Relaxed structures: MnFe3

The crystal structure of MnFe3 was changed from P2/m to P-6m2 or P4/mmm. The composition was held, and the atoms and the lattice relaxed within each structure's symmetry.

MnFe3 (P2/m), spin-polarized, relaxed in PBE (VASP):
{"group": "P2/m", "cell": {"a": 2.426, "b": 3.998, "c": 4.689, "beta": 99.76}, "sites": [["Fe", "1g", 0.5, 0, 0.5], ["Fe", "2n", 0.2508, 0.5, 0.7515], ["Mn", "1a", 0, 0, 0]]}

MnFe3 (P4/mmm), spin-polarized, relaxed in PBE (VASP):
{"group": "P4/mmm", "cell": {"a": 2.807, "c": 5.698}, "sites": [["Fe", "1c", 0.5, 0.5, 0], ["Fe", "2g", 0, 0, 0.2526], ["Mn", "1d", 0.5, 0.5, 0.5]]}
